Relaxed structures: Ge4SSeTe2

One point defect at a time was put into Ge4SSeTe2: Se vacancy; Ge-on-Se antisite; O interstitial. The perfect cell has 32 atoms. Its lattice was held, and the atoms relaxed.

Ge4SSeTe2 (R3m), relaxed in PBEsol:
{"group": "R3m", "cell": {"a": 4.01, "c": 40.126}, "sites": [["Ge", "3a", 0, 0, 0.0027], ["Ge", "3a", 0, 0, 0.2454], ["Ge", "3a", 0, 0, 0.5056], ["Ge", "3a", 0, 0, 0.7592], ["S", "3a", 0, 0, 0.8683], ["Se", "3a", 0, 0, 0.1257], ["Te", "3a", 0, 0, 0.3751], ["Te", "3a", 0, 0, 0.618]]}

A neutral Se vacancy in Ge4SSeTe2 (R3m), 32-atom cell, relaxed in PBEsol:
31
Lattice="4.01 6.9456 0 4.01 -6.9456 0 -4.01 2.3152 -13.3754" pbc="T T T"
Te 0 -2.169 -11.376
Te -2.012 1.304 -11.38
Te 2.012 1.304 -11.38
Te 0 4.781 -11.376
Ge 1.976 -3.357 -9.775
Ge 0 0.187 -9.827
Ge 2.035 3.589 -9.775
Ge 4.01 0.04 -9.703
S 2.155 -0.954 -8.106
S 0 2.386 -8.078
S 4.01 2.575 -8.063
S 1.856 5.991 -8.106
Ge 4.01 -2.076 -6.867
Ge -1.806 1.131 -6.803
Ge 1.807 1.131 -6.803
Ge 4.01 4.273 -6.443
Ge 0 -0.318 -5.428
Se 1.941 -3.433 -4.996
Se 4.01 0.049 -4.983
Se 2.07 3.512 -4.996
Ge 1.932 -1.108 -3.793
Ge 2.079 5.838 -3.793
Ge 4.01 2.345 -3.57
Te 4.01 -2.233 -1.686
Te 1.981 1.251 -1.652
Te 6.04 1.251 -1.652
Te 4.01 4.748 -1.633
Ge 2.018 -3.39 -0.093
Ge 6.003 -3.39 -0.093
Ge 4.01 0.05 -0.108
Ge 4.01 -6.838 -0.029

A neutral Se vacancy in Ge4SSeTe2 (R3m), 32-atom cell, relaxed in r2SCAN:
31
Lattice="4.0256 6.9725 0 4.0256 -6.9725 0 -4.0256 2.3242 -14.3074" pbc="T T T"
Te 0 -2.196 -12.159
Te -2.017 1.321 -12.125
Te 2.018 1.321 -12.125
Te 0 4.843 -12.057
Ge 1.98 -3.348 -10.612
Ge 0 0.221 -10.628
Ge 2.046 3.625 -10.612
Ge 4.026 0.113 -10.425
S 0 2.208 -8.67
S 2.203 -0.827 -8.62
S 1.823 6.146 -8.62
S 4.026 2.629 -8.371
Ge 4.026 -1.802 -7.406
Ge -1.732 1.165 -7.353
Ge 1.733 1.165 -7.353
Ge 4.026 4.167 -6.731
Ge 0 -0.413 -5.855
Se 4.026 -0.077 -5.278
Se 1.92 -3.492 -5.207
Se 2.106 3.48 -5.207
Ge 1.897 -1.138 -4.164
Ge 2.129 5.834 -4.164
Ge 4.026 2.346 -3.871
Te 4.026 -2.241 -1.73
Te 1.992 1.23 -1.671
Te 6.06 1.23 -1.671
Te 4.026 4.718 -1.69
Ge 2.032 -3.413 -0.2
Ge 4.026 0.033 -0.166
Ge 1.994 3.56 -0.2
Ge 0 0.086 -0.132

A neutral Ge-on-Se antisite in Ge4SSeTe2 (R3m), 32-atom cell, relaxed in PBEsol:
{"group": "R3m", "cell": {"a": 8.02, "c": 40.126}, "sites": [["Ge", "3a", 0, 0, 0.0029], ["Ge", "3a", 0, 0, 0.128], ["Ge", "3a", 0, 0, 0.2456], ["Ge", "3a", 0, 0, 0.5053], ["Ge", "3a", 0, 0, 0.7597], ["Ge", "9b", 0.0026, 0.5013, 0.0024], ["Ge", "9b", 0.0134, 0.5067, 0.7611], ["Ge", "9b", 0.1697, 0.3393, 0.5773], ["Ge", "9b", 0.1756, 0.3511, 0.8375], ["S", "3a", 0, 0, 0.8695], ["S", "9b", 0.1672, 0.3343, 0.2021], ["Se", "9b", 0.0021, 0.5011, 0.1258], ["Te", "3a", 0, 0, 0.3753], ["Te", "3a", 0, 0, 0.6169], ["Te", "9b", 0.0005, 0.5003, 0.3751], ["Te", "9b", 0.001, 0.5005, 0.6177]]}

A neutral Ge-on-Se antisite in Ge4SSeTe2 (R3m), 32-atom cell, relaxed in r2SCAN:
{"group": "R3m", "cell": {"a": 8.051, "c": 42.922}, "sites": [["Ge", "3a", 0, 0, 0.2394], ["Ge", "3a", 0, 0, 0.4938], ["Ge", "3a", 0, 0, 0.7519], ["Ge", "3a", 0, 0, 0.8728], ["Ge", "3a", 0, 0, 0.9947], ["Ge", "9b", 0.0046, 0.5023, 0.7535], ["Ge", "9b", 0.0171, 0.5085, 0.4943], ["Ge", "9b", 0.1683, 0.3366, 0.3283], ["Ge", "9b", 0.1733, 0.3467, 0.5707], ["S", "3a", 0, 0, 0.1328], ["S", "9b", 0.167, 0.334, 0.4669], ["Se", "9b", 0.1681, 0.3362, 0.2104], ["Te", "3a", 0, 0, 0.385], ["Te", "3a", 0, 0, 0.6257], ["Te", "9b", 0.1669, 0.3337, 0.9598], ["Te", "9b", 0.1674, 0.3349, 0.7173]]}

A neutral O interstitial in Ge4SSeTe2 (R3m), 32-atom cell, relaxed in PBEsol (doubtful: the cells may differ in a second way, such as a distortion that only some of them made, so their differences needn't come from the stated change):
33
Lattice="4.01 6.9456 0 4.01 -6.9456 0 -4.01 2.3152 -13.3754" pbc="T T T"
Ge 0.035 9.04 -13.318
Ge 0.004 2.308 -13.229
Te 0.292 -2.355 -12.13
Te -1.952 1.049 -11.654
Te 0.116 4.607 -11.658
Te 1.99 1.169 -11.645
O -0.514 -2.132 -10.211
Ge 2.159 -3.39 -9.685
Ge 3.942 0.014 -9.599
Ge -0.196 -0.319 -9.52
Ge 2.086 3.667 -9.517
S 2.068 -1.206 -8.401
S 3.928 2.177 -8.333
S -0.268 2.44 -8.255
S 1.739 5.857 -8.213
Ge 2.031 -5.657 -6.758
Ge 3.918 -2.411 -6.73
Ge 2.157 1.212 -6.742
Ge 3.978 4.64 -6.626
Se 1.887 -3.458 -5.25
Se -0.076 -0.038 -5.313
Se 3.94 0.017 -5.277
Se 1.981 3.455 -5.325
Ge 2.142 -1.069 -3.609
Ge 4.014 2.214 -3.552
Ge 2.136 5.831 -3.623
Ge 0.011 2.309 -3.444
Te 4.069 4.608 -2.008
Te 4.038 -2.301 -1.926
Te 1.991 1.136 -1.889
Te 6.004 1.109 -1.907
Ge 2.162 -3.441 -0.077
Ge 2.348 3.646 -0.004
